Relaxed structures: K2CaSn2S4

Films of K2CaSn2S4 with (100) faces were cut to different thicknesses. Each has the bulk's composition, and bare surfaces. Indices refer to the conventional cell of the ordered crystal (C2/m). The in-plane lattice was held at the bulk's, and all atoms relaxed.

K2CaSn2S4 (C2/m), relaxed in r2SCAN+D3(BJ):
{"group": "C2/m", "cell": {"a": 16.204, "b": 4.043, "c": 9.919, "beta": 124.9}, "sites": [["Ca", "2a", 0, 0, 0], ["K", "4i", 0.1191, 0, 0.7781], ["S", "4i", 0.0289, 0.5, 0.2233], ["S", "4i", 0.2112, 0, 0.1701], ["Sn", "4i", 0.2115, 0.5, 0.3479]]}

The (100) surface of K2CaSn2S4 (C2/m), 6.5 Å film, relaxed in HSE06:
9
Lattice="10.6744 0 0 0 4.0615 0 0 0 18.6251" pbc="T T F"
S 5.187 2.031 6.519
Sn 6.849 0 6.718
K 2.116 2.031 7.281
S 6.95 0 9.263
Ca 4.955 2.031 9.313
S 2.961 0 9.362
K 7.794 2.031 11.344
Sn 3.062 0 11.907
S 4.724 2.031 12.106

The (100) surface of K2CaSn2S4 (C2/m), 6.5 Å film, relaxed in PBEsol:
9
Lattice="10.2713 0 0 0 4.0312 0 0 0 18.6251" pbc="T T F"
S 4.934 2.016 6.534
Sn 6.604 0 6.72
K 1.91 2.016 7.332
S 6.742 0 9.263
Ca 4.768 2.016 9.313
S 2.795 0 9.362
K 7.627 2.016 11.293
Sn 2.933 0 11.905
S 4.603 2.016 12.091

The (100) surface of K2CaSn2S4 (C2/m), 6.5 Å film, relaxed in r2SCAN:
9
Lattice="10.3863 0 0 0 4.0648 0 0 0 18.6251" pbc="T T F"
S 5.02 2.032 6.518
Sn 6.69 0 6.705
K 1.944 2.032 7.298
S 6.813 0 9.252
Ca 4.822 2.032 9.313
S 2.83 0 9.373
K 7.699 2.032 11.327
Sn 2.953 0 11.92
S 4.624 2.032 12.107

The (100) surface of K2CaSn2S4 (C2/m), 6.5 Å film, relaxed in r2SCAN+D3(BJ):
9
Lattice="9.9355 0 0 0 4.0429 0 0 0 18.6251" pbc="T T F"
S 4.818 2.021 6.523
Sn 6.491 0 6.715
K 1.689 2.021 7.303
S 6.608 0 9.258
Ca 4.612 2.021 9.313
S 2.617 0 9.368
K 7.536 2.021 11.322
Sn 2.733 0 11.91
S 4.407 2.021 12.102

The (100) surface of K2CaSn2S4 (C2/m), 13.0 Å film, relaxed in HSE06:
18
Lattice="10.6744 0 0 0 4.0615 0 0 0 25.1404" pbc="T T F"
Sn 6.52 0 6.446
S 4.844 2.031 6.526
K 1.966 2.031 7.639
S 7.027 0 8.939
Ca 5.122 2.031 9.303
S 3.091 0 9.601
K 8.377 2.031 10.889
Sn 3.364 0 12.071
S 5.111 2.031 12.155
S 9.755 0 12.985
Sn 0.827 2.031 13.07
K 6.489 0 14.251
S 1.1 2.031 15.539
Ca 9.744 0 15.838
S 7.839 2.031 16.202
K 2.226 0 17.501
S 10.022 0 18.615
Sn 8.346 2.031 18.694

The (100) surface of K2CaSn2S4 (C2/m), 13.0 Å film, relaxed in PBEsol:
18
Lattice="10.2713 0 0 0 4.0312 0 0 0 25.1404" pbc="T T F"
Sn 6.226 0 6.47
S 4.542 2.016 6.557
K 1.703 2.016 7.698
S 6.766 0 8.956
Ca 4.874 2.016 9.302
S 2.863 0 9.605
K 8.07 2.016 10.908
Sn 3.187 0 12.07
S 4.941 2.016 12.133
S 9.364 0 13.007
Sn 0.846 2.016 13.071
K 6.234 0 14.232
S 1.17 2.016 15.536
Ca 9.43 0 15.838
S 7.539 2.016 16.184
K 2.33 0 17.443
S 9.763 0 18.584
Sn 8.078 2.016 18.67

The (100) surface of K2CaSn2S4 (C2/m), 13.0 Å film, relaxed in r2SCAN:
18
Lattice="10.3863 0 0 0 4.0648 0 0 0 25.1404" pbc="T T F"
Sn 6.305 0 6.403
S 4.62 2.032 6.505
K 1.741 2.032 7.654
S 6.849 0 8.893
Ca 4.944 2.032 9.269
S 2.917 0 9.605
K 8.164 2.032 10.885
Sn 3.255 0 12.068
S 5.013 2.032 12.118
S 9.452 0 13.022
Sn 0.823 2.032 13.073
K 6.301 0 14.256
S 1.161 2.032 15.536
Ca 9.52 0 15.872
S 7.615 2.032 16.247
K 2.337 0 17.487
S 9.845 0 18.636
Sn 8.16 2.032 18.737

The (100) surface of K2CaSn2S4 (C2/m), 13.0 Å film, relaxed in r2SCAN+D3(BJ):
18
Lattice="9.9355 0 0 0 4.0429 0 0 0 25.1404" pbc="T T F"
Sn 6.029 0 6.343
S 4.34 2.021 6.473
K 1.441 2.021 7.655
S 6.626 0 8.822
Ca 4.709 2.021 9.218
S 2.68 0 9.588
K 7.893 2.021 10.858
Sn 3.093 0 12.033
S 4.846 2.021 12.052
S 8.991 0 13.089
Sn 0.808 2.021 13.107
K 5.944 0 14.282
S 1.221 2.021 15.552
Ca 9.127 0 15.922
S 7.211 2.021 16.319
K 2.46 0 17.486
S 9.497 0 18.668
Sn 7.807 2.021 18.797

The (100) surface of K2CaSn2S4 (C2/m), 19.5 Å film, relaxed in HSE06:
27
Lattice="10.6744 0 0 0 4.0615 0 0 0 31.6557" pbc="T T F"
Sn 6.588 0 6.446
S 4.912 2.031 6.519
K 2.029 2.031 7.622
S 7.083 0 8.939
Ca 5.178 2.031 9.299
S 3.148 0 9.584
K 8.435 2.031 10.88
Sn 3.402 0 12.056
S 5.15 2.031 12.156
S 9.776 0 12.994
Sn 0.857 2.031 13.039
K 6.547 0 14.252
S 1.185 2.031 15.491
Ca 9.911 0 15.828
S 7.962 2.031 16.165
K 2.6 0 17.404
Sn 8.289 2.031 18.617
S 10.045 0 18.662
S 3.996 2.031 19.5
Sn 5.744 0 19.6
K 0.712 2.031 20.775
S 5.998 0 22.071
Ca 3.969 2.031 22.357
S 2.064 0 22.716
K 7.118 2.031 24.034
S 4.235 2.031 25.137
Sn 2.559 0 25.21

The (100) surface of K2CaSn2S4 (C2/m), 19.5 Å film, relaxed in PBEsol:
27
Lattice="10.2713 0 0 0 4.0312 0 0 0 31.6557" pbc="T T F"
Sn 6.281 0 6.47
S 4.596 2.016 6.544
K 1.749 2.016 7.662
S 6.795 0 8.96
Ca 4.902 2.016 9.295
S 2.891 0 9.581
K 8.09 2.016 10.906
Sn 3.188 0 12.05
S 4.944 2.016 12.131
S 9.343 0 13.022
Sn 0.835 2.016 13.054
K 6.228 0 14.243
S 1.202 2.016 15.502
Ca 9.536 0 15.828
S 7.599 2.016 16.154
K 2.573 0 17.413
S 9.729 0 18.633
Sn 7.966 2.016 18.602
S 3.858 2.016 19.525
Sn 5.613 0 19.606
K 0.711 2.016 20.75
S 5.911 0 22.075
Ca 3.899 2.016 22.361
S 2.006 0 22.696
K 7.053 2.016 23.994
S 4.205 2.016 25.112
Sn 2.52 0 25.186

The (100) surface of K2CaSn2S4 (C2/m), 19.5 Å film, relaxed in r2SCAN:
27
Lattice="10.3863 0 0 0 4.0648 0 0 0 31.6557" pbc="T T F"
Sn 6.327 0 6.377
S 4.643 2.032 6.474
K 1.761 2.032 7.615
S 6.865 0 8.868
Ca 4.96 2.032 9.24
S 2.936 0 9.565
K 8.171 2.032 10.858
Sn 3.256 0 12.031
S 5.015 2.032 12.097
S 9.436 0 13.003
Sn 0.816 2.032 13.018
K 6.302 0 14.247
S 1.204 2.032 15.463
Ca 9.643 0 15.828
S 7.695 2.032 16.193
K 2.598 0 17.409
Sn 8.084 2.032 18.638
S 9.85 0 18.652
Sn 5.644 0 19.625
S 3.885 2.032 19.559
K 0.729 2.032 20.797
S 5.963 0 22.091
Ca 3.94 2.032 22.416
S 2.035 0 22.788
K 7.139 2.032 24.041
S 4.257 2.032 25.182
Sn 2.573 0 25.279

The (100) surface of K2CaSn2S4 (C2/m), 19.5 Å film, relaxed in r2SCAN+D3(BJ):
27
Lattice="9.9355 0 0 0 4.0429 0 0 0 31.6557" pbc="T T F"
Sn 6.036 0 6.276
S 4.347 2.021 6.401
K 1.442 2.021 7.576
S 6.625 0 8.756
Ca 4.707 2.021 9.15
S 2.682 0 9.508
K 7.878 2.021 10.794
Sn 3.074 0 11.956
S 4.828 2.021 11.992
S 8.957 0 13.027
Sn 0.782 2.021 13.013
K 5.911 0 14.24
S 1.243 2.021 15.44
Ca 9.225 0 15.828
S 7.27 2.021 16.216
K 2.603 0 17.416
S 9.492 0 18.629
Sn 7.731 2.021 18.642
Sn 5.44 0 19.699
S 3.685 2.021 19.663
K 0.635 2.021 20.862
S 5.832 0 22.147
Ca 3.806 2.021 22.506
S 1.889 0 22.899
K 7.072 2.021 24.08
S 4.167 2.021 25.254
Sn 2.478 0 25.38
